Relaxed structures: HfZrS2Se2

In HfZrS2Se2, every Hf atom was replaced by Ti, V or Sn. Each began in the structure of HfZrS2Se2, and the atoms and the lattice relaxed within its symmetry.

HfZrS2Se2 (C2/m), relaxed in r2SCAN+D3(BJ) (VASP):
{"group": "C2/m", "cell": {"a": 13.657, "b": 3.696, "c": 6.414, "beta": 116.99}, "sites": [["Hf", "2a", 0, 0, 0], ["S", "4i", 0.115, 0.5, 0.2757], ["Se", "4i", 0.1317, 0, 0.7962], ["Zr", "2d", 0, 0.5, 0.5]]}

HfZrS2Se2 (C2/m), relaxed in rev-vdW-DF2 (VASP):
{"group": "C2/m", "cell": {"a": 13.586, "b": 3.683, "c": 6.39, "beta": 117.07}, "sites": [["Hf", "2a", 0, 0, 0], ["S", "4i", 0.1175, 0.5, 0.2787], ["Se", "4i", 0.1346, 0, 0.7987], ["Zr", "2d", 0, 0.5, 0.5]]}

HfZrS2Se2 (C2/m), relaxed in BEEF-vdW (VASP):
{"group": "C2/m", "cell": {"a": 14.431, "b": 3.726, "c": 6.464, "beta": 115.78}, "sites": [["Hf", "2a", 0, 0, 0], ["S", "4i", 0.1082, 0.5, 0.2701], ["Se", "4i", 0.1252, 0, 0.79], ["Zr", "2d", 0, 0.5, 0.5]]}

HfZrS2Se2 (C2/m), relaxed in optB88-vdW (SIESTA):
{"group": "C2/m", "cell": {"a": 13.596, "b": 3.71, "c": 6.434, "beta": 117.21}, "sites": [["Hf", "2a", 0, 0, 0], ["S", "4i", 0.1174, 0.5, 0.2784], ["Se", "4i", 0.1341, 0, 0.798], ["Zr", "2d", 0, 0.5, 0.5]]}

TiZrS2Se2 (C2/m), relaxed in r2SCAN+D3(BJ) (VASP):
{"group": "C2/m", "cell": {"a": 13.392, "b": 3.596, "c": 6.244, "beta": 115.71}, "sites": [["S", "4i", 0.1132, 0.5, 0.2612], ["Se", "4i", 0.1329, 0, 0.8028], ["Ti", "2a", 0, 0, 0], ["Zr", "2d", 0, 0.5, 0.5]]}

TiZrS2Se2 (C2/m), relaxed in rev-vdW-DF2 (VASP):
{"group": "C2/m", "cell": {"a": 13.314, "b": 3.571, "c": 6.216, "beta": 115.58}, "sites": [["S", "4i", 0.1154, 0.5, 0.2627], ["Se", "4i", 0.1363, 0, 0.8051], ["Ti", "2a", 0, 0, 0], ["Zr", "2d", 0, 0.5, 0.5]]}

TiZrS2Se2 (C2/m), relaxed in BEEF-vdW (VASP):
{"group": "C2/m", "cell": {"a": 14.172, "b": 3.62, "c": 6.291, "beta": 114.47}, "sites": [["S", "4i", 0.1062, 0.5, 0.2554], ["Se", "4i", 0.1266, 0, 0.7968], ["Ti", "2a", 0, 0, 0], ["Zr", "2d", 0, 0.5, 0.5]]}

VZrS2Se2 (C2/m), spin-polarized, relaxed in rev-vdW-DF2 (VASP):
{"group": "C2/m", "cell": {"a": 13.217, "b": 3.482, "c": 6.083, "beta": 114.0}, "sites": [["S", "4i", 0.1149, 0.5, 0.2522], ["Se", "4i", 0.1382, 0, 0.8047], ["V", "2a", 0, 0, 0], ["Zr", "2d", 0, 0.5, 0.5]]}

VZrS2Se2 (C2/m), spin-polarized, relaxed in BEEF-vdW (VASP):
{"group": "C2/m", "cell": {"a": 14.038, "b": 3.538, "c": 6.165, "beta": 113.05}, "sites": [["S", "4i", 0.1062, 0.5, 0.2458], ["Se", "4i", 0.1292, 0, 0.7957], ["V", "2a", 0, 0, 0], ["Zr", "2d", 0, 0.5, 0.5]]}

SnZrS2Se2 (C2/m), relaxed in r2SCAN+D3(BJ) (VASP):
{"group": "C2/m", "cell": {"a": 13.849, "b": 3.717, "c": 6.505, "beta": 117.49}, "sites": [["S", "4i", 0.1163, 0.5, 0.2799], ["Se", "4i", 0.1316, 0, 0.7922], ["Sn", "2a", 0, 0, 0], ["Zr", "2d", 0, 0.5, 0.5]]}

SnZrS2Se2 (C2/m), relaxed in rev-vdW-DF2 (VASP):
{"group": "C2/m", "cell": {"a": 13.712, "b": 3.703, "c": 6.573, "beta": 118.18}, "sites": [["S", "4i", 0.1198, 0.5, 0.2904], ["Se", "4i", 0.136, 0, 0.7946], ["Sn", "2a", 0, 0, 0], ["Zr", "2d", 0, 0.5, 0.5]]}

SnZrS2Se2 (C2/m), relaxed in BEEF-vdW (VASP):
{"group": "C2/m", "cell": {"a": 14.705, "b": 3.743, "c": 6.618, "beta": 116.19}, "sites": [["S", "4i", 0.1091, 0.5, 0.2778], ["Se", "4i", 0.1249, 0, 0.7836], ["Sn", "2a", 0, 0, 0], ["Zr", "2d", 0, 0.5, 0.5]]}

SnZrS2Se2 (C2/m), relaxed in optB88-vdW (SIESTA):
{"group": "C2/m", "cell": {"a": 13.649, "b": 3.77, "c": 6.622, "beta": 118.65}, "sites": [["S", "4i", 0.1225, 0.5, 0.297], ["Se", "4i", 0.1366, 0, 0.7922], ["Sn", "2a", 0, 0, 0], ["Zr", "2d", 0, 0.5, 0.5]]}

TiZrS2Se2 (C2/m), held on the lattice of HfZrS2Se2, relaxed in r2SCAN+D3(BJ) (VASP):
{"group": "C2/m", "cell": {"a": 13.656, "b": 3.699, "c": 6.413, "beta": 117.0}, "sites": [["S", "4i", 0.109, 0.5, 0.2614], ["Se", "4i", 0.1286, 0, 0.8031], ["Ti", "2a", 0, 0, 0], ["Zr", "2d", 0, 0.5, 0.5]]}

TiZrS2Se2 (C2/m), held on the lattice of HfZrS2Se2, relaxed in rev-vdW-DF2 (VASP):
{"group": "C2/m", "cell": {"a": 13.585, "b": 3.687, "c": 6.388, "beta": 117.09}, "sites": [["S", "4i", 0.111, 0.5, 0.2634], ["Se", "4i", 0.1316, 0, 0.8059], ["Ti", "2a", 0, 0, 0], ["Zr", "2d", 0, 0.5, 0.5]]}

TiZrS2Se2 (C2/m), held on the lattice of HfZrS2Se2, relaxed in BEEF-vdW (VASP):
{"group": "C2/m", "cell": {"a": 14.43, "b": 3.729, "c": 6.462, "beta": 115.82}, "sites": [["S", "4i", 0.1022, 0.5, 0.2561], ["Se", "4i", 0.1223, 0, 0.7971], ["Ti", "2a", 0, 0, 0], ["Zr", "2d", 0, 0.5, 0.5]]}
